Relaxed structures: TiSn2S2Se4

In TiSn2S2Se4, a fraction x of the Sn atoms was replaced by Zr. Every composition used one cell of 9 atoms with 2 of these sites, and the atoms and the lattice relaxed.

TiSn2S2Se4 (C2/m), relaxed in BEEF-vdW (VASP):
{"group": "C2/m", "cell": {"a": 14.7, "b": 3.706, "c": 9.362, "beta": 108.49}, "sites": [["S", "4i", 0.2027, 0, 0.6288], ["Se", "4i", 0.026, 0.5, 0.2903], ["Se", "4i", 0.1294, 0, 0.0247], ["Sn", "4i", 0.1683, 0, 0.3328], ["Ti", "2b", 0, 0.5, 0]]}

TiSn2S2Se4 (C2/m), relaxed in LDA (CP2K):
{"group": "C2/m", "cell": {"a": 13.054, "b": 3.614, "c": 8.704, "beta": 102.28}, "sites": [["S", "4i", 0.1915, 0, 0.6372], ["Se", "4i", 0.0149, 0.5, 0.2971], ["Se", "4i", 0.14, 0, 0.0151], ["Sn", "4i", 0.1683, 0, 0.3315], ["Ti", "2b", 0, 0.5, 0]]}

TiZrSnS2Se4 (Cm), relaxed in rVV10 (our DFT code):
{"group": "Cm", "cell": {"a": 13.61, "b": 3.733, "c": 8.98, "beta": 104.53}, "sites": [["S", "2a", 0.1931, 0, 0.6224], ["S", "2a", 0.3053, 0.5, 0.3523], ["Se", "2a", 0.0238, 0.5, 0.3058], ["Se", "2a", 0.1313, 0, 0.0123], ["Se", "2a", 0.3596, 0.5, 0.9858], ["Se", "2a", 0.4803, 0, 0.707], ["Sn", "2a", 0.3327, 0.5, 0.6724], ["Ti", "2a", 0.4977, 0, 0.0205], ["Zr", "2a", 0.1763, 0, 0.3215]]}

TiZrSnS2Se4 (Cm), relaxed in BEEF-vdW (VASP):
{"group": "Cm", "cell": {"a": 14.522, "b": 3.721, "c": 9.324, "beta": 108.93}, "sites": [["S", "2a", 0.2003, 0, 0.6407], ["S", "2a", 0.2996, 0.5, 0.3855], ["Se", "2a", 0.0281, 0.5, 0.2853], ["Se", "2a", 0.1345, 0, 0.0212], ["Se", "2a", 0.3772, 0.5, 0.982], ["Se", "2a", 0.4671, 0, 0.6999], ["Sn", "2a", 0.1676, 0, 0.3268], ["Ti", "2a", 0.003, 0.5, 0.9789], ["Zr", "2a", 0.3224, 0.5, 0.6798]]}

TiZrSnS2Se4 (Cm), relaxed in LDA (CP2K):
{"group": "Cm", "cell": {"a": 13.153, "b": 3.613, "c": 8.664, "beta": 104.12}, "sites": [["S", "2a", 0.191, 0, 0.6269], ["S", "2a", 0.3063, 0.5, 0.3527], ["Se", "2a", 0.0198, 0.5, 0.3064], ["Se", "2a", 0.1357, 0, 0.0109], ["Se", "2a", 0.3599, 0.5, 0.9867], ["Se", "2a", 0.4819, 0, 0.7052], ["Sn", "2a", 0.3324, 0.5, 0.671], ["Ti", "2a", 0.0003, 0.5, 0.0166], ["Zr", "2a", 0.1727, 0, 0.3235]]}

TiZr2S2Se4 (C2/m), relaxed in r2SCAN+D3(BJ) (our DFT code):
{"group": "C2/m", "cell": {"a": 13.594, "b": 3.673, "c": 8.755, "beta": 105.51}, "sites": [["S", "4i", 0.1985, 0, 0.6358], ["Se", "4i", 0.02, 0.5, 0.3], ["Se", "4i", 0.1359, 0, 0.019], ["Ti", "2b", 0, 0.5, 0], ["Zr", "4i", 0.1679, 0, 0.3327]]}

TiZr2S2Se4 (C2/m), relaxed in BEEF-vdW (VASP):
{"group": "C2/m", "cell": {"a": 14.456, "b": 3.703, "c": 9.135, "beta": 109.09}, "sites": [["S", "4i", 0.2038, 0, 0.63], ["Se", "4i", 0.0254, 0.5, 0.2948], ["Se", "4i", 0.1311, 0, 0.0247], ["Ti", "2b", 0, 0.5, 0], ["Zr", "4i", 0.1683, 0, 0.3326]]}

TiZr2S2Se4 (C2/m), relaxed in LDA (CP2K):
{"group": "C2/m", "cell": {"a": 13.193, "b": 3.585, "c": 8.525, "beta": 105.13}, "sites": [["S", "4i", 0.1953, 0, 0.6389], ["Se", "4i", 0.0158, 0.5, 0.3033], ["Se", "4i", 0.1395, 0, 0.0158], ["Ti", "2b", 0, 0.5, 0], ["Zr", "4i", 0.1676, 0, 0.3332]]}
